Crystal record: SrMgPd2 (R-3m)

This crystal was built from SrMgCu2 (R-3m) by replacing Cu by Pd.

Method
The DFT code relaxed the cell in r2SCAN, with the DFT code's soft PAW datasets, plane waves to 500 eV, Gaussian smearing of 0.1 eV. A copy was also relaxed with the hybrid HSE06.

Computing times, on virtual CPUs of a shared AMD EPYC server
Method | k-points | One run
r2SCAN | 9×9×9 | 32 s on 1 CPU
r2SCAN+SOC | 9×9×9 | 74 s on 1 CPU
HSE06 | 7×7×7 | 58 s on 4 CPUs
HISS | 7×7×7 | 54 s on 4 CPUs
One run is the wall time to compute the 4-atom cell from scratch, at fixed geometry with those k-points, plus any analysis of its bands, orbitals and charges, which differs between methods.

The plasma energy is the unscreened one, from the bands' slopes on the Fermi surface, which was sampled on a fine grid of its own, and not on the k-mesh. It is not the plasmon's energy, which is shifted by transitions between bands. Among metals that have been measured, Drude fits to optical data mostly come within 10% of such values for simple and noble metals. They are up to about 40% lower for transition metals and their compounds, and lower still for strongly correlated ones. The mean over directions is a root mean square, and can be far from the value in any one direction: here the values in the basal plane and along c differ by a factor of up to 1.5. The resistivity is only the part that phonons cause in a perfect, ordered crystal, by the Boltzmann equation with harmonic phonons and no thermal expansion. In tests, half of 74 compounds measured 1.1 to 2 times r2SCAN's value, or 1.2 to 2.1 times PBEsol's, in part from their defects. A quarter measured more, carbides often several times as much, and a few about a third less than was computed. The mean over directions is the inverse of the mean conductivity, and is near a polycrystal's value. HSE06 tends to make a metal's bands too wide and its moments too large, so a GGA is often nearer to measurement.

Structure
The crystal is trigonal, R-3m (No. 166, hexagonal axes), with a = 4.554 Å, c = 15.507 Å. Its sites are Mg 3b (0, 0, 1/2); Pd 6c (0, 0, 0.1993); Sr 3a (0, 0, 0).

Properties
Method | Formation energy (eV/atom) | Volume per atom (Å³) | Resistivity from phonons at 300 K (mean over directions), in μΩ cm | Drude plasma energy (mean over directions), in eV
r2SCAN | −0.597 | 23.21 | 10.3 | 5.15
HSE06 | −0.726 | 23.36 | n/a | n/a

It has no band gap in r2SCAN. It has none in HSE06 or HISS either.

Stability
At 0 K, r2SCAN finds no imaginary vibration in a supercell of 256 atoms.